Relaxed structures: HfGe3O8

In HfGe3O8, one Ge atom in 9 (site 2 of 2) was replaced by Si, Ga or In. All runs used one cell of 36 atoms, in which the atoms and the lattice relaxed.

HfGe3O8 (C2/m), relaxed in r2SCAN+D3(BJ):
{"group": "C2/m", "cell": {"a": 8.94, "b": 5.964, "c": 4.515, "beta": 91.14}, "sites": [["Ge", "2b", 0, 0.5, 0], ["Ge", "4f", 0.25, 0.25, 0.5], ["Hf", "2a", 0, 0, 0], ["O", "4i", 0.1525, 0, 0.6628], ["O", "4i", 0.1572, 0.5, 0.7102], ["O", "8j", 0.1011, 0.2688, 0.2021]]}

Si substituting for Ge (site 2 of 2) in HfGe3O8 (C2/m), 1 in 9, relaxed in r2SCAN:
36
Lattice="-4.4012 -2.9739 4.4565 4.5049 -2.9744 4.56 0.0514 5.9469 4.5073" pbc="T T T"
Hf 0 0 0
Ge -2.201 -1.487 2.228
Ge 2.252 -1.487 2.28
O -1.338 0.004 2.96
O 0.91 -1.683 3.635
O 0.941 1.597 3.594
Si 0.052 -2.974 4.508
Hf 0.06 -0.028 4.476
Ge 0.047 2.966 4.492
O -0.802 -1.673 5.373
O -0.824 1.587 5.403
O -0.84 4.345 5.404
O 3.606 -1.374 5.464
O 1.422 -2.973 5.802
O -2.957 -0.011 5.771
O 1.489 2.983 5.814
O -3.044 -2.987 6.012
O 1.401 0.014 6.049
Ge -2.126 -1.496 6.72
Ge 2.265 -1.494 6.77
Ge -2.11 1.492 6.753
Ge 2.281 1.494 6.804
O -1.246 -0.016 7.475
O 3.199 2.985 7.512
O -1.333 -2.984 7.709
O -1.267 2.972 7.721
O 3.112 0.009 7.752
O 0.995 -4.346 8.12
O 0.979 -1.589 8.121
O -3.451 1.372 8.06
O 0.957 1.671 8.151
Ge 0.108 -2.967 9.031
Hf 0.095 0.027 9.048
O -0.786 -1.598 9.93
O -0.755 1.681 9.889
O 1.493 -0.006 10.564

Si substituting for Ge (site 2 of 2) in HfGe3O8 (C2/m), 1 in 9, relaxed in PBEsol:
36
Lattice="-4.4145 -2.983 4.4685 4.5129 -2.9836 4.5665 0.0486 5.965 4.5164" pbc="T T T"
Hf 0 0 0
Ge -2.207 -1.492 2.234
Ge 2.256 -1.492 2.283
O -1.341 0.004 2.971
O 0.907 -1.689 3.643
O 0.939 1.598 3.599
Si 0.049 -2.983 4.518
Hf 0.066 -0.028 4.476
Ge 0.044 2.974 4.5
O -0.801 -1.671 5.379
O -0.823 1.581 5.411
O -0.843 4.364 5.413
O 3.614 -1.385 5.471
O 1.421 -2.983 5.813
O -2.963 -0.009 5.784
O 1.495 2.992 5.821
O -3.06 -2.995 6.026
O 1.397 0.014 6.055
Ge -2.132 -1.498 6.731
Ge 2.263 -1.499 6.783
Ge -2.116 1.497 6.768
Ge 2.279 1.497 6.821
O -1.25 -0.015 7.496
O 3.207 2.994 7.526
O -1.348 -2.993 7.73
O -1.274 2.982 7.739
O 3.11 0.008 7.768
O 0.99 -4.366 8.139
O 0.97 -1.583 8.141
O -3.467 1.384 8.081
O 0.948 1.669 8.172
Ge 0.103 -2.976 9.051
Hf 0.081 0.027 9.075
O -0.76 1.688 9.908
O -0.792 -1.6 9.952
O 1.488 -0.006 10.581

Si substituting for Ge (site 2 of 2) in HfGe3O8 (C2/m), 1 in 9, relaxed in r2SCAN+D3(BJ):
36
Lattice="-4.388 -2.9701 4.445 4.4915 -2.9706 4.5482 0.0512 5.9393 4.4956" pbc="T T T"
Hf 0 0 0
Ge -2.194 -1.485 2.223
Ge 2.246 -1.485 2.274
O -1.333 0.004 2.951
O 0.909 -1.682 3.624
O 0.94 1.596 3.583
Si 0.052 -2.97 4.497
Hf 0.062 -0.028 4.462
Ge 0.048 2.962 4.481
O -0.8 -1.67 5.359
O -0.821 1.585 5.389
O -0.838 4.339 5.391
O 3.594 -1.371 5.451
O 1.417 -2.97 5.786
O -2.948 -0.01 5.755
O 1.484 2.979 5.798
O -3.037 -2.983 5.998
O 1.395 0.014 6.034
Ge -2.119 -1.493 6.701
Ge -2.104 1.49 6.735
Ge 2.258 -1.491 6.753
Ge 2.274 1.492 6.788
O -1.241 -0.016 7.455
O 3.192 2.981 7.49
O -1.329 -2.98 7.691
O 3.103 0.009 7.734
O -1.262 2.968 7.703
O -3.439 1.37 8.038
O 0.993 -4.34 8.098
O 0.976 -1.586 8.099
O 0.955 1.668 8.13
Ge 0.107 -2.963 9.008
Hf 0.093 0.027 9.026
O -0.785 -1.598 9.906
O -0.754 1.681 9.865
O 1.487 -0.006 10.537

Ga substituting for Ge (site 2 of 2) in HfGe3O8 (C2/m), 1 in 9, relaxed in r2SCAN:
36
Lattice="-4.4694 -2.9809 4.4974 4.5664 -2.9817 4.5934 0.0477 5.9603 4.544" pbc="T T T"
Hf 0 0 0
Ge -2.235 -1.49 2.249
Ge 2.283 -1.491 2.297
O -1.33 -0.011 3.027
O 0.993 -1.56 3.602
O 0.957 1.597 3.639
Ga 0.049 -2.981 4.545
Ge 0.053 2.966 4.546
Hf 0.071 -0.041 4.558
O -0.854 1.593 5.446
O -0.888 -1.546 5.489
O 3.675 -1.376 5.506
O -0.844 4.348 5.453
O -3.065 0.022 5.84
O 1.535 -2.988 5.914
O 1.467 2.961 5.883
O -3.063 -2.964 6.025
O 1.479 -0.029 6.079
Ge -2.194 -1.474 6.789
Ge -2.199 1.515 6.778
Ge 2.339 1.471 6.846
Ge 2.343 -1.517 6.856
O -1.334 0.027 7.555
O 3.208 2.962 7.61
O -1.39 2.985 7.721
O -1.323 -2.964 7.752
O 3.21 -0.024 7.794
O -3.531 1.374 8.129
O 1.033 1.543 8.145
O 0.989 -4.35 8.182
O 0.999 -1.595 8.189
Ge 0.092 -2.968 9.089
Hf 0.074 0.039 9.077
O -0.812 -1.599 9.996
O -0.848 1.558 10.033
O 1.475 0.008 10.608

Ga substituting for Ge (site 2 of 2) in HfGe3O8 (C2/m), 1 in 9, relaxed in PBEsol:
36
Lattice="-4.4845 -2.9889 4.511 4.5742 -2.9897 4.5999 0.0441 5.9763 4.5539" pbc="T T T"
Hf 0 0 0
Ge -2.242 -1.494 2.256
Ge 2.287 -1.495 2.3
O -1.334 -0.011 3.039
O 0.989 -1.56 3.611
O 0.952 1.593 3.65
Ga 0.045 -2.989 4.555
Hf 0.067 -0.044 4.568
Ge 0.05 2.973 4.556
O -0.893 -1.545 5.5
O 3.682 -1.387 5.513
O -0.857 1.589 5.455
O -0.847 4.366 5.463
O 1.533 -2.995 5.923
O -3.076 0.021 5.857
O 1.47 2.97 5.895
O -3.079 -2.973 6.037
O 1.476 -0.029 6.087
Ge -2.206 -1.478 6.807
Ge -2.209 1.519 6.795
Ge 2.343 -1.521 6.87
Ge 2.34 1.476 6.858
O -1.342 0.027 7.578
O 3.213 2.971 7.628
O -1.399 2.993 7.742
O -1.336 -2.972 7.769
O 3.21 -0.023 7.807
O 0.981 -4.368 8.202
O 0.991 -1.591 8.209
O -3.548 1.384 8.152
O 1.027 1.542 8.164
Ge 0.084 -2.976 9.108
Hf 0.067 0.042 9.097
O -0.819 -1.595 10.015
O -0.855 1.557 10.053
O 1.468 0.009 10.626

Ga substituting for Ge (site 2 of 2) in HfGe3O8 (C2/m), 1 in 9, relaxed in r2SCAN+D3(BJ):
36
Lattice="-4.4576 -2.9764 4.4869 4.5532 -2.9772 4.5816 0.0471 5.9513 4.5328" pbc="T T T"
Hf 0 0 0
Ge -2.229 -1.488 2.243
Ge 2.277 -1.489 2.291
O -1.326 -0.011 3.018
O 0.99 -1.559 3.593
O 0.954 1.595 3.629
Ga 0.048 -2.977 4.534
Hf 0.069 -0.041 4.547
Ge 0.052 2.961 4.535
O -0.854 1.591 5.433
O -0.843 4.34 5.44
O -0.888 -1.545 5.477
O 3.663 -1.373 5.493
O -3.058 0.021 5.825
O 1.528 -2.983 5.898
O 1.462 2.957 5.867
O -3.057 -2.96 6.012
O 1.473 -0.029 6.065
Ge -2.189 -1.472 6.773
Ge 2.336 -1.515 6.839
Ge -2.193 1.513 6.763
Ge 2.332 1.469 6.828
O -1.33 0.026 7.536
O 3.2 2.958 7.59
O -1.319 -2.959 7.734
O -1.386 2.981 7.704
O 3.201 -0.023 7.776
O -3.521 1.371 8.109
O 1.03 1.543 8.125
O 0.986 -4.343 8.161
O 0.996 -1.593 8.168
Ge 0.091 -2.964 9.066
Hf 0.073 0.039 9.054
O -0.812 -1.597 9.972
O -0.847 1.557 10.008
O 1.468 0.008 10.583

In substituting for Ge (site 2 of 2) in HfGe3O8 (C2/m), 1 in 9, relaxed in r2SCAN:
36
Lattice="-4.5268 -3.0006 4.5305 4.6191 -3.0061 4.6183 0.0408 5.9959 4.5673" pbc="T T T"
Hf 0 0 0
Ge -2.263 -1.5 2.265
Ge 2.31 -1.503 2.309
O -1.327 -0.021 3.083
O 1.048 -1.437 3.592
O 0.968 1.619 3.673
In 0.046 -3.003 4.574
Hf 0.076 0.004 4.623
Ge 0.048 2.997 4.591
O 3.74 -1.394 5.535
O -0.881 1.618 5.482
O -0.847 4.378 5.494
O -0.95 -1.426 5.575
O -3.145 0.04 5.886
O -3.064 -2.961 6.025
O 1.637 -3.011 5.992
O 1.443 2.96 5.951
O 1.541 -0.073 6.097
Ge -2.26 -1.458 6.844
Ge -2.285 1.53 6.794
Ge 2.418 -1.541 6.922
Ge 2.393 1.447 6.872
O -1.408 0.062 7.62
O -1.504 3 7.725
O 3.197 2.95 7.692
O -1.31 -2.97 7.766
O 3.278 -0.05 7.83
O 1.083 1.416 8.142
O 0.98 -4.388 8.222
O 1.014 -1.629 8.234
O -3.607 1.383 8.181
Ge 0.085 -3.007 9.125
Hf 0.057 -0.015 9.093
O -0.834 -1.63 10.043
O -0.915 1.426 10.124
O 1.46 0.01 10.633

In substituting for Ge (site 2 of 2) in HfGe3O8 (C2/m), 1 in 9, relaxed in PBEsol:
36
Lattice="-4.5426 -3.0074 4.545 4.6261 -3.0119 4.6246 0.0374 6.0088 4.5779" pbc="T T T"
Hf 0 0 0
Ge -2.271 -1.504 2.272
Ge 2.313 -1.506 2.312
O -1.332 -0.022 3.095
O 1.043 -1.433 3.602
O 0.963 1.613 3.687
In 0.042 -3.01 4.585
Hf 0.07 -0.001 4.636
Ge 0.046 3.002 4.603
O 3.746 -1.403 5.542
O -0.884 1.614 5.492
O -0.85 4.394 5.507
O -0.956 -1.426 5.587
O -3.158 0.036 5.905
O -3.08 -2.97 6.036
O 1.635 -3.015 5.999
O 1.444 2.968 5.967
O 1.538 -0.071 6.105
Ge -2.298 1.532 6.81
Ge -2.274 -1.465 6.865
Ge 2.419 -1.542 6.938
Ge 2.395 1.454 6.882
O -1.417 0.061 7.643
O -1.514 3.005 7.748
O 3.201 2.96 7.711
O -1.323 -2.978 7.78
O 3.279 -0.047 7.842
O 0.971 -4.405 8.241
O -3.625 1.392 8.206
O 1.077 1.416 8.16
O 1.005 -1.625 8.255
Ge 0.075 -3.013 9.145
Hf 0.051 -0.009 9.111
O -0.842 -1.624 10.06
O -0.922 1.423 10.145
O 1.453 0.011 10.652

In substituting for Ge (site 2 of 2) in HfGe3O8 (C2/m), 1 in 9, relaxed in r2SCAN+D3(BJ):
36
Lattice="-4.5156 -2.996 4.5192 4.6067 -3.0015 4.6059 0.0403 5.9868 4.5555" pbc="T T T"
Hf 0 0 0
Ge -2.258 -1.498 2.26
Ge 2.303 -1.501 2.303
O -1.322 -0.021 3.074
O 1.045 -1.434 3.583
O 0.965 1.617 3.664
In 0.046 -2.999 4.563
Hf 0.075 0.004 4.613
Ge 0.047 2.992 4.579
O 3.73 -1.391 5.522
O -0.881 1.616 5.469
O -0.846 4.37 5.482
O -0.949 -1.425 5.561
O -3.139 0.039 5.87
O 1.438 2.955 5.934
O -3.057 -2.957 6.01
O 1.633 -3.006 5.973
O 1.537 -0.073 6.081
Ge -2.256 -1.456 6.828
Ge -2.281 1.528 6.777
Ge 2.412 -1.538 6.904
Ge 2.387 1.446 6.853
O -1.405 0.062 7.6
O -1.306 -2.966 7.746
O 3.188 2.946 7.671
O -1.502 2.995 7.707
O 3.27 -0.05 7.811
O 1.081 1.415 8.12
O 0.978 -4.381 8.199
O 1.013 -1.627 8.211
O -3.599 1.38 8.159
Ge 0.084 -3.003 9.101
Hf 0.056 -0.015 9.068
O -0.834 -1.627 10.017
O -0.914 1.424 10.098
O 1.454 0.01 10.606
